Relaxed structures: BaCuAs

Films of BaCuAs with (100) faces were cut to different thicknesses. Each has the bulk's composition, and bare surfaces. Indices refer to the conventional cell of the ordered crystal (I41md). The in-plane lattice was held at the bulk's, and all atoms relaxed.

BaCuAs (I41md), relaxed in PBEsol (GPAW):
{"group": "I4_1md", "cell": {"a": 4.419, "c": 14.855}, "sites": [["As", "4a", 0, 0, 0.1679], ["Ba", "4a", 0, 0, 0.7497], ["Cu", "4a", 0, 0, 0.3356]]}

The (100) surface of BaCuAs (I41md), 4.4 Å film, relaxed in r2SCAN (our DFT code):
12
Lattice="4.4645 0 0 0 14.9874 0 0 0 15.2002" pbc="T T F"
Ba 2.232 6.629 5.656
Ba 0 11.857 5.902
As 0 8.849 6.64
Cu 2.232 9.777 7.129
As 0 4.641 7.185
Cu 2.232 14.353 7.392
Cu 0 6.86 7.809
As 2.232 12.135 8.015
Cu 0 2.284 8.071
As 2.232 1.355 8.56
Ba 2.232 4.363 9.298
Ba 0 14.123 9.544

The (100) surface of BaCuAs (I41md), 4.4 Å film, relaxed in PBEsol (GPAW):
12
Lattice="4.4192 0 0 0 14.8557 0 0 0 15.2002" pbc="T T F"
Ba 2.21 6.593 5.654
Ba 0 11.771 5.95
As 0 8.773 6.664
As 0 4.578 7.126
Cu 2.21 9.692 7.157
Cu 2.21 14.206 7.375
Cu 0 6.778 7.825
Cu 0 2.265 8.043
As 2.21 12.006 8.074
As 2.21 1.345 8.536
Ba 2.21 4.343 9.25
Ba 0 14.02 9.546

The (100) surface of BaCuAs (I41md), 6.6 Å film, relaxed in r2SCAN (our DFT code):
18
Lattice="4.4645 0 0 0 14.9874 0 0 0 17.4004" pbc="T T F"
As 2.232 1.283 6.237
Cu 0 2.472 6.268
Ba 2.232 7.078 6.301
As 0 4.892 6.607
Ba 0 11.442 6.628
Cu 2.232 14.064 6.895
Ba 0 0.328 8.7
Ba 2.232 3.559 8.7
Cu 0 6.115 8.7
As 0 8.685 8.7
Cu 2.232 9.766 8.7
As 2.232 12.447 8.7
Cu 2.232 14.064 10.506
As 0 4.892 10.793
Ba 0 11.442 10.772
Cu 0 2.472 11.133
Ba 2.232 7.078 11.099
As 2.232 1.283 11.164

The (100) surface of BaCuAs (I41md), 6.6 Å film, relaxed in PBEsol (GPAW):
18
Lattice="4.4192 0 0 0 14.8557 0 0 0 17.4004" pbc="T T F"
As 2.21 1.292 6.274
Cu 0 2.441 6.301
Ba 2.21 7.058 6.345
As 0 4.855 6.612
Ba 0 11.317 6.64
Cu 2.21 13.913 6.875
Ba 0 0.287 8.7
Ba 2.21 3.537 8.7
Cu 0 6.074 8.7
As 0 8.6 8.7
Cu 2.21 9.708 8.7
As 2.21 12.318 8.7
Cu 2.21 13.913 10.526
As 0 4.855 10.789
Ba 0 11.317 10.76
As 2.21 1.292 11.126
Cu 0 2.441 11.1
Ba 2.21 7.058 11.055

The (100) surface of BaCuAs (I41md), 8.8 Å film, relaxed in r2SCAN (our DFT code):
24
Lattice="4.4645 0 0 0 14.9874 0 0 0 19.6006" pbc="T T F"
Ba 2.232 7.013 6.129
Cu 0 2.367 6.444
As 2.232 1.248 6.475
As 0 4.824 6.644
Ba 0 11.642 6.614
Cu 2.232 14.045 7.016
As 0 8.731 8.182
Cu 2.232 9.926 8.34
Cu 0 6.217 8.563
Ba 2.232 3.618 8.669
As 2.232 12.463 8.756
Ba 0 0.147 8.95
Ba 2.232 7.641 10.651
As 0 4.969 10.845
Ba 0 11.111 10.932
Cu 2.232 13.711 11.038
Cu 0 2.433 11.26
As 2.232 1.237 11.419
Cu 0 6.551 12.585
Ba 2.232 4.148 12.986
As 2.232 12.317 12.956
As 0 8.742 13.125
Cu 2.232 9.86 13.157
Ba 0 14.507 13.472

The (100) surface of BaCuAs (I41md), 8.8 Å film, relaxed in PBEsol (GPAW):
24
Lattice="4.4192 0 0 0 14.8557 0 0 0 19.6006" pbc="T T F"
Ba 2.21 6.993 6.191
As 2.21 1.255 6.489
Cu 0 2.353 6.46
Ba 0 11.502 6.64
As 0 4.791 6.659
Cu 2.21 13.903 6.998
As 0 8.643 8.223
Cu 2.21 9.838 8.375
Cu 0 6.153 8.601
Ba 2.21 3.59 8.679
As 2.21 12.35 8.772
Ba 0 0.144 8.933
Ba 2.21 7.572 10.668
As 0 4.922 10.829
Ba 0 11.018 10.922
Cu 2.21 13.581 11
Cu 0 2.411 11.225
As 2.21 1.215 11.378
Cu 0 6.475 12.602
As 2.21 12.219 12.942
Ba 2.21 4.074 12.96
As 0 8.683 13.112
Cu 2.21 9.781 13.14
Ba 0 14.421 13.41

The (100) surface of BaCuAs (I41md), 11.0 Å film, relaxed in r2SCAN (our DFT code):
30
Lattice="4.4645 0 0 0 14.9874 0 0 0 21.8008" pbc="T T F"
Ba 2.232 7.079 6.2
As 2.232 1.25 6.29
Cu 0 2.441 6.297
As 0 4.892 6.603
Ba 0 11.521 6.626
Cu 2.232 14.027 6.912
As 0 8.699 8.399
Cu 2.232 9.853 8.486
Ba 2.232 3.666 8.605
Ba 0 0.17 8.684
Cu 0 6.177 8.665
As 2.232 12.438 8.741
As 2.232 1.238 10.9
Cu 0 2.558 10.9
As 0 5.045 10.9
Ba 2.232 7.451 10.9
Ba 0 11.147 10.9
Cu 2.232 13.735 10.9
Ba 0 0.17 13.117
Cu 0 6.177 13.136
As 2.232 12.438 13.06
Ba 2.232 3.666 13.196
Cu 2.232 9.853 13.314
As 0 8.699 13.402
Cu 2.232 14.027 14.889
As 0 4.892 15.198
Ba 0 11.521 15.175
As 2.232 1.25 15.511
Cu 0 2.441 15.504
Ba 2.232 7.079 15.6

The (100) surface of BaCuAs (I41md), 11.0 Å film, relaxed in PBEsol (GPAW):
30
Lattice="4.4192 0 0 0 14.8557 0 0 0 21.8008" pbc="T T F"
As 2.21 1.263 6.344
Cu 0 2.422 6.346
Ba 2.21 7.056 6.266
As 0 4.854 6.624
Ba 0 11.396 6.656
Cu 2.21 13.886 6.914
As 0 8.615 8.432
Cu 2.21 9.775 8.515
Ba 2.21 3.641 8.633
Ba 0 0.152 8.705
Cu 0 6.122 8.689
As 2.21 12.319 8.761
As 2.21 1.224 10.9
Cu 0 2.518 10.9
As 0 4.996 10.9
Ba 2.21 7.404 10.9
Ba 0 11.043 10.9
Cu 2.21 13.603 10.9
As 2.21 12.319 13.04
Ba 0 0.152 13.096
Cu 0 6.122 13.112
Ba 2.21 3.641 13.168
Cu 2.21 9.775 13.286
As 0 8.615 13.369
Cu 2.21 13.886 14.886
Ba 0 11.396 15.145
As 0 4.854 15.176
As 2.21 1.263 15.457
Cu 0 2.422 15.455
Ba 2.21 7.056 15.534
